Relaxed structures: Mo

Films of Mo with (110) faces were cut to different thicknesses. Each has the bulk's composition, and bare surfaces. The in-plane lattice was held at the bulk's, and all atoms relaxed.

The (110) surface of Mo (Im-3m), 6.7 Å film, relaxed in PBE (GPAW):
3
Lattice="2.7349 0 0 -0.9116 2.5785 0 0 0 17.4726" pbc="T T F"
Mo 0.912 1.289 6.583
Mo 0 0 8.736
Mo 0.912 1.289 10.889

The (110) surface of Mo (Im-3m), 11.2 Å film, relaxed in PBE (GPAW):
5
Lattice="2.7349 0 0 -0.9116 2.5785 0 0 0 21.9451" pbc="T T F"
Mo 0.912 1.289 6.604
Mo 0 0 8.724
Mo 0.912 1.289 10.973
Mo 0 0 13.222
Mo 0.912 1.289 15.341

The (110) surface of Mo (Im-3m), 15.7 Å film, relaxed in PBE (GPAW):
7
Lattice="2.7349 0 0 -0.9116 2.5785 0 0 0 26.4177" pbc="T T F"
Mo 0.912 1.289 6.596
Mo 0 0 8.723
Mo 0.912 1.289 10.972
Mo 0 0 13.209
Mo 0.912 1.289 15.446
Mo 0 0 17.695
Mo 0.912 1.289 19.822

The (110) surface of Mo (Im-3m), 20.1 Å film, relaxed in PBE (GPAW):
9
Lattice="2.7349 0 0 -0.9116 2.5785 0 0 0 30.8902" pbc="T T F"
Mo 0.912 1.289 6.59
Mo 0 0 8.721
Mo 0.912 1.289 10.97
Mo 0 0 13.208
Mo 0.912 1.289 15.445
Mo 0 0 17.682
Mo 0.912 1.289 19.92
Mo 0 0 22.169
Mo 0.912 1.289 24.301
